Trigonal In3Ga2Al2Sb7 from first principles

This crystal was built from In3Ga2Al2P7 (R3m; itself made from InP by substitution) by replacing P by Sb.

Our DFT code relaxed the cell in r2SCAN, with our DFT code's soft PAW datasets, plane waves to 500 eV, Gaussian smearing of 0.02 eV. That geometry also served for the hybrid HSE06 (our DFT code).

Computing times, on virtual CPUs of a shared AMD EPYC server
Method | k-points | One run
r2SCAN (our DFT code) | 6×6×6 | 80 s on 2 CPUs
TASK (VASP) | 6×6×6 | not given
HSE06 (our DFT code) | 4×4×4 | 2.6 min on 6 CPUs
PBE0 (our DFT code) | 4×4×4 | 3.1 min on 6 CPUs
One run is the wall time to compute the 14-atom cell from scratch, at fixed geometry with those k-points, plus any analysis of its bands, orbitals and charges, which differs between methods.

Spin-orbit coupling is left out of the properties listed below, though the crystal holds Sb. For the thermal conductivity, force constants were fitted to randomly displaced supercells, with k-meshes of their own, for the phonons' Boltzmann equation with three-phonon, four-phonon and isotope scattering. The crystal is perfect, ordered and at its 0 K volume, and conduction and scattering by electrons are left out. With r2SCAN or PBEsol, half of about 90 measured crystals came within a fifth and nine in ten within a factor of 2, not counting the softest and most anharmonic, for which no value is given. Where a gap was too narrow for Born charges, long-range dipole forces are left out, which in tests changed a value by up to about 10%. A random alloy can conduct several times less than an ordered one, and tens of times less if its masses differ widely. A learned potential lacks long-range dipole forces, and is typically 10 to 25% from DFT.

The crystal is trigonal (R3m). Its primitive cell in fractional coordinates:
a, b, c = 4.474, 4.474, 25.729 Å; α, β, γ = 90°, 94.99°, 120°
Al 0.9984 0.9992 0.9976
Al 0.5733 0.2867 0.86
Sb 0.9286 0.9643 0.8928
Sb 0.504 0.252 0.756
Sb 0.0698 0.5349 0.6046
Sb 0.6458 0.8229 0.4686
Sb 0.2116 0.1058 0.3174
Sb 0.7876 0.3938 0.1814
Sb 0.3534 0.6767 0.0301
Ga 0.7148 0.8574 0.5723
Ga 0.8567 0.4283 0.285
In 0.1435 0.5717 0.7152
In 0.2854 0.1427 0.4281
In 0.4272 0.7136 0.1409

Method | Band gap (eV) | Formation energy (eV/atom) | Volume per atom (Å³) | Mean lattice thermal conductivity at 300 K (W/(m K))
r2SCAN | 0.09 | −0.223 | 31.70 | 12.8
HSE06 | 0.40 | n/a | n/a | n/a

The r2SCAN gap is so narrow that the bands may be crossed or inverted. PBE0 typically makes a semiconductor's gap 0.5 eV too wide. The hybrid PBE0 in our DFT code disagrees on the band gap, giving 0.97 eV. The machine-learned potential PET-OMat-S+D3(BJ) disagrees on the mean lattice thermal conductivity at 300 K, giving 6.9 W/(m K).

At 0 K, r2SCAN finds no imaginary vibration at the zone centre, though the machine-learned potential PET-OMat-S+D3(BJ) finds a vibration that is very soft or unstable.